Computed properties of Be2MgHgSe4 (I-4)

Be2MgHgSe4 was derived from Be2CdHgTe4 (I-4; itself made from CdTe by substitution) by replacing Te by Se, then replacing Cd by Mg.

How was it computed?
Structure relaxed by r2SCAN in our DFT code. Also run on that structure: the hybrid HSE06 (VASP). Relaxed separately: PBEsol (our DFT code).

Computing times, on virtual CPUs of a shared AMD EPYC server
Method | k-points | One run
r2SCAN (our DFT code) | 7×7×7 | 1.7 min on 1 CPU
PBEsol (our DFT code) | 7×7×7 | 69 s on 1 CPU
GLLB-SC (GPAW) | 7×7×7 | not given
mTASK (VASP) | 7×7×7 | not given
SOGGA11-X (VASP) | 4×4×4 | not given
HSE06 (VASP) | 4×4×4 | not given
One run is the wall time to compute the 8-atom cell from scratch, at fixed geometry with those k-points, plus any analysis of its bands, orbitals and charges, which differs between methods.

Spin-orbit coupling is left out of the properties listed below, though the crystal holds Hg.

Where are the atoms?
Tetragonal, I-4 (No. 82), with a = 5.696 Å, c = 10.754 Å
Be 2a (0, 0, 0), 2d (1/2, 0, 1/4)
Mg 2c (0, 1/2, 1/4)
Se 8g (0.242, 0.195, 0.1289)
Hg 2b (0, 0, 1/2)

Mg has 4 Se at 2.57 Å; Be has 4 Se at 2.25 to 2.26 Å; Hg has 4 Se at 2.66 Å.

What does the calculation predict?
Band gap (eV): r2SCAN gives 2.08, HSE06 gives 2.60, PBEsol gives 1.65
Formation energy (eV/atom): r2SCAN gives −0.869, PBEsol gives −0.731
Volume per atom (Å³): r2SCAN gives 21.81, PBEsol gives 21.40
Mean static permittivity: r2SCAN gives 10.5, PBEsol gives 10.9
Bulk modulus (GPa): PBEsol gives 63
Harmonic-mean electron mass (m_e): r2SCAN gives 0.205, PBEsol gives 0.173

In r2SCAN the gap is direct; the valence edge is mainly Se p; the conduction edge is mainly Hg s and Se p. SOGGA11-X typically makes a semiconductor's gap 1.6 eV too wide. The hybrid SOGGA11-X in the program VASP disagrees on the band gap, giving 4.35 eV.

What is known of its stability?
At 0 K, r2SCAN finds no imaginary vibration at the zone centre.